Relaxed structures: SrCo2Si2

Films of SrCo2Si2 with (100) faces were cut to different thicknesses. Each has the bulk's composition, and bare surfaces. The in-plane lattice was held at the bulk's, and all atoms relaxed.

The (100) surface of SrCo2Si2 (I4/mmm), 3.9 Å film, relaxed in r2SCAN:
10
Lattice="10.8582 0 0 0 3.9036 0 0 0 14.9481" pbc="T T F"
Sr 5.429 1.952 6.284
Si 1.32 1.952 6.565
Si 9.539 1.952 6.565
Co 2.446 0 6.844
Co 8.412 0 6.844
Co 2.983 1.952 8.105
Co 7.875 1.952 8.105
Si 4.11 0 8.383
Si 6.749 0 8.383
Sr 0 0 8.664

The (100) surface of SrCo2Si2 (I4/mmm), 3.9 Å film, relaxed in PBEsol:
10
Lattice="10.4662 0 0 0 3.896 0 0 0 14.9481" pbc="T T F"
Sr 5.233 1.948 6.3
Si 1.267 1.948 6.5
Si 9.199 1.948 6.5
Co 2.389 0 6.834
Co 8.078 0 6.834
Co 2.845 1.948 8.114
Co 7.622 1.948 8.114
Si 3.966 0 8.448
Si 6.5 0 8.448
Sr 0 0 8.649

The (100) surface of SrCo2Si2 (I4/mmm), 5.8 Å film, relaxed in r2SCAN:
15
Lattice="10.8582 0 0 0 3.9036 0 0 0 16.8961" pbc="T T F"
Sr 5.429 1.952 6.174
Si 1.968 1.952 6.448
Si 8.89 1.952 6.448
Co 2.76 0 6.868
Co 8.099 0 6.868
Sr 0 0 8.448
Si 4.236 0 8.448
Si 6.622 0 8.448
Co 3.041 1.952 8.448
Co 7.817 1.952 8.448
Co 2.76 0 10.029
Co 8.099 0 10.029
Si 1.968 1.952 10.449
Si 8.89 1.952 10.449
Sr 5.429 1.952 10.722

The (100) surface of SrCo2Si2 (I4/mmm), 5.8 Å film, relaxed in PBEsol:
15
Lattice="10.4662 0 0 0 3.896 0 0 0 16.8961" pbc="T T F"
Sr 5.233 1.948 6.203
Si 1.714 1.948 6.468
Si 8.752 1.948 6.468
Co 2.612 0 6.811
Co 7.855 0 6.811
Sr 0 0 8.448
Si 4.035 0 8.448
Si 6.431 0 8.448
Co 2.838 1.948 8.448
Co 7.628 1.948 8.448
Co 2.612 0 10.085
Co 7.855 0 10.085
Si 1.714 1.948 10.428
Si 8.752 1.948 10.428
Sr 5.233 1.948 10.693

The (100) surface of SrCo2Si2 (I4/mmm), 7.8 Å film, relaxed in r2SCAN:
20
Lattice="10.8582 0 0 0 3.9036 0 0 0 18.8442" pbc="T T F"
Si 2.349 1.952 6.413
Sr 5.429 1.952 6.378
Si 8.509 1.952 6.413
Co 2.902 0 7.005
Co 7.956 0 7.005
Sr 0 0 7.796
Co 2.979 1.952 8.619
Co 7.879 1.952 8.619
Si 4.162 0 8.806
Si 6.696 0 8.806
Si 1.267 1.952 10.039
Si 9.591 1.952 10.039
Co 2.45 0 10.225
Co 8.408 0 10.225
Sr 5.429 1.952 11.049
Co 2.527 1.952 11.839
Co 8.331 1.952 11.839
Si 3.08 0 12.431
Si 7.778 0 12.431
Sr 0 0 12.466

The (100) surface of SrCo2Si2 (I4/mmm), 7.8 Å film, relaxed in PBEsol:
20
Lattice="10.4662 0 0 0 3.896 0 0 0 18.8442" pbc="T T F"
Sr 5.233 1.948 6.295
Si 2.102 1.948 6.379
Si 8.364 1.948 6.379
Co 2.817 0 6.898
Co 7.649 0 6.898
Sr 0 0 7.893
Co 2.822 1.948 8.556
Co 7.644 1.948 8.556
Si 3.995 0 8.736
Si 6.471 0 8.736
Si 1.238 1.948 10.108
Si 9.228 1.948 10.108
Co 2.411 0 10.288
Co 8.055 0 10.288
Sr 5.233 1.948 10.951
Co 2.416 1.948 11.946
Co 8.05 1.948 11.946
Sr 0 0 12.549
Si 3.131 0 12.465
Si 7.335 0 12.465
